Relaxed structures: NbWS4

In a sheet of NbWS4, a fraction x of the Nb atoms was replaced by Ta. Every composition used one cell of 12 atoms with 2 of these sites, and the atoms and the in-plane lattice relaxed.

A sheet of TaNbW2S8, relaxed in PBE:
12
Lattice="0 -6.5498 0 5.6817 3.2749 0 0 0 16.1398" pbc="T T F"
S 0.974 -4.917 6.501
S 3.761 -3.275 6.535
S 0.974 -1.633 6.501
S 3.756 0 6.525
W 2.822 -4.919 8.07
Nb 0.019 -3.275 8.07
W 2.822 -1.631 8.07
Ta 0.029 0 8.07
S 0.974 -4.917 9.639
S 3.761 -3.275 9.605
S 0.974 -1.633 9.639
S 3.756 0 9.615
